Relaxed structures: Si4Ge3Sn

In Si4Ge3Sn, one Sn atom in 4 was replaced by Mg, Ga or Bi. All runs used one cell of 32 atoms, in which the atoms and the lattice relaxed.

Si4Ge3Sn (R3m), relaxed in PBE (GPAW):
{"group": "R3m", "cell": {"a": 4.051, "c": 39.654}, "sites": [["Ge", "3a", 0, 0, 0.129], ["Ge", "3a", 0, 0, 0.6243], ["Ge", "3a", 0, 0, 0.8766], ["Si", "3a", 0, 0, 0.3106], ["Si", "3a", 0, 0, 0.37], ["Si", "3a", 0, 0, 0.5629], ["Si", "3a", 0, 0, 0.8152], ["Sn", "3a", 0, 0, 0.0615]]}

Si4Ge3Sn (R3m), relaxed in LDA (CP2K):
{"group": "R3m", "cell": {"a": 3.956, "c": 38.727}, "sites": [["Ge", "3a", 0, 0, 0.1289], ["Ge", "3a", 0, 0, 0.6242], ["Ge", "3a", 0, 0, 0.8764], ["Si", "3a", 0, 0, 0.3105], ["Si", "3a", 0, 0, 0.3703], ["Si", "3a", 0, 0, 0.5628], ["Si", "3a", 0, 0, 0.8151], ["Sn", "3a", 0, 0, 0.0618]]}

Mg substituting for Sn in Si4Ge3Sn (R3m), 1 in 4, relaxed in PBE (GPAW):
{"group": "R3m", "cell": {"a": 8.024, "c": 40.189}, "sites": [["Ge", "3a", 0, 0, 0.1235], ["Ge", "3a", 0, 0, 0.3761], ["Ge", "3a", 0, 0, 0.6307], ["Ge", "9b", 0.0012, 0.5006, 0.6291], ["Ge", "9b", 0.1669, 0.3337, 0.4567], ["Ge", "9b", 0.1681, 0.3361, 0.7099], ["Mg", "3a", 0, 0, 0.5674], ["Si", "3a", 0, 0, 0.0635], ["Si", "3a", 0, 0, 0.3152], ["Si", "3a", 0, 0, 0.8107], ["Si", "3a", 0, 0, 0.8696], ["Si", "9b", 0.001, 0.5005, 0.8102], ["Si", "9b", 0.0018, 0.5009, 0.3161], ["Si", "9b", 0.167, 0.3339, 0.396], ["Si", "9b", 0.1726, 0.3452, 0.2015], ["Sn", "9b", 0.1685, 0.337, 0.895]]}

Mg substituting for Sn in Si4Ge3Sn (R3m), 1 in 4, relaxed in LDA (CP2K):
{"group": "R3m", "cell": {"a": 7.84, "c": 39.287}, "sites": [["Ge", "3a", 0, 0, 0.1234], ["Ge", "3a", 0, 0, 0.376], ["Ge", "3a", 0, 0, 0.6318], ["Ge", "9b", 0.001, 0.5005, 0.6289], ["Ge", "9b", 0.1669, 0.3337, 0.4565], ["Ge", "9b", 0.1684, 0.3367, 0.7098], ["Mg", "3a", 0, 0, 0.5684], ["Si", "3a", 0, 0, 0.0636], ["Si", "3a", 0, 0, 0.315], ["Si", "3a", 0, 0, 0.8104], ["Si", "3a", 0, 0, 0.8698], ["Si", "9b", 0.0007, 0.5004, 0.316], ["Si", "9b", 0.0009, 0.5004, 0.8099], ["Si", "9b", 0.167, 0.334, 0.3958], ["Si", "9b", 0.1717, 0.3433, 0.2017], ["Sn", "9b", 0.1681, 0.3361, 0.8952]]}

Ga substituting for Sn in Si4Ge3Sn (R3m), 1 in 4, relaxed in PBE (GPAW):
{"group": "R3m", "cell": {"a": 8.038, "c": 39.674}, "sites": [["Ga", "3a", 0, 0, 0.4371], ["Ge", "3a", 0, 0, 0.3741], ["Ge", "3a", 0, 0, 0.6237], ["Ge", "3a", 0, 0, 0.8754], ["Ge", "9b", 0, 0.5, 0.6239], ["Ge", "9b", 0.167, 0.334, 0.2093], ["Ge", "9b", 0.1672, 0.3344, 0.7044], ["Si", "3a", 0, 0, 0.1302], ["Si", "3a", 0, 0, 0.1893], ["Si", "3a", 0, 0, 0.6849], ["Si", "3a", 0, 0, 0.9369], ["Si", "9b", 0.0002, 0.5001, 0.9371], ["Si", "9b", 0.0008, 0.5004, 0.1886], ["Si", "9b", 0.0175, 0.5087, 0.1295], ["Si", "9b", 0.1686, 0.3372, 0.0185], ["Sn", "9b", 0.0045, 0.5022, 0.4382]]}

Ga substituting for Sn in Si4Ge3Sn (R3m), 1 in 4, relaxed in LDA (CP2K):
{"group": "R3m", "cell": {"a": 7.852, "c": 38.721}, "sites": [["Ga", "3a", 0, 0, 0.4368], ["Ge", "3a", 0, 0, 0.3741], ["Ge", "3a", 0, 0, 0.6238], ["Ge", "3a", 0, 0, 0.8754], ["Ge", "9b", 0.0001, 0.5, 0.6239], ["Ge", "9b", 0.167, 0.3341, 0.2094], ["Ge", "9b", 0.1672, 0.3344, 0.7045], ["Si", "3a", 0, 0, 0.1298], ["Si", "3a", 0, 0, 0.1895], ["Si", "3a", 0, 0, 0.6851], ["Si", "3a", 0, 0, 0.9369], ["Si", "9b", 0.0002, 0.5001, 0.9373], ["Si", "9b", 0.0009, 0.5005, 0.1887], ["Si", "9b", 0.0187, 0.5093, 0.129], ["Si", "9b", 0.1686, 0.3371, 0.0186], ["Sn", "9b", 0.0045, 0.5022, 0.4381]]}

Bi substituting for Sn in Si4Ge3Sn (R3m), 1 in 4, relaxed in PBE (GPAW):
{"group": "R3m", "cell": {"a": 8.134, "c": 39.874}, "sites": [["Bi", "3a", 0, 0, 0.5623], ["Ge", "3a", 0, 0, 0.1238], ["Ge", "3a", 0, 0, 0.3768], ["Ge", "3a", 0, 0, 0.6335], ["Ge", "9b", 0.167, 0.334, 0.7103], ["Ge", "9b", 0.167, 0.3341, 0.4572], ["Ge", "9b", 0.1672, 0.3343, 0.9627], ["Si", "3a", 0, 0, 0.0629], ["Si", "3a", 0, 0, 0.3156], ["Si", "3a", 0, 0, 0.8101], ["Si", "3a", 0, 0, 0.8693], ["Si", "9b", 0.0001, 0.5001, 0.8096], ["Si", "9b", 0.0105, 0.5053, 0.8685], ["Si", "9b", 0.1668, 0.3336, 0.3959], ["Si", "9b", 0.1683, 0.3365, 0.6492], ["Sn", "9b", 0.0025, 0.5013, 0.5618]]}

Bi substituting for Sn in Si4Ge3Sn (R3m), 1 in 4, relaxed in LDA (CP2K):
{"group": "R3m", "cell": {"a": 7.926, "c": 38.833}, "sites": [["Bi", "3a", 0, 0, 0.4372], ["Ge", "3a", 0, 0, 0.3662], ["Ge", "3a", 0, 0, 0.6234], ["Ge", "3a", 0, 0, 0.8762], ["Ge", "9b", 0.0002, 0.5001, 0.6232], ["Ge", "9b", 0.0008, 0.5004, 0.8763], ["Ge", "9b", 0.0009, 0.5005, 0.3707], ["Si", "3a", 0, 0, 0.1304], ["Si", "3a", 0, 0, 0.19], ["Si", "3a", 0, 0, 0.6846], ["Si", "3a", 0, 0, 0.9375], ["Si", "9b", 0.0003, 0.5002, 0.9376], ["Si", "9b", 0.0004, 0.5002, 0.1905], ["Si", "9b", 0.0042, 0.5021, 0.6844], ["Si", "9b", 0.1724, 0.3448, 0.4644], ["Sn", "9b", 0.1682, 0.3364, 0.7711]]}
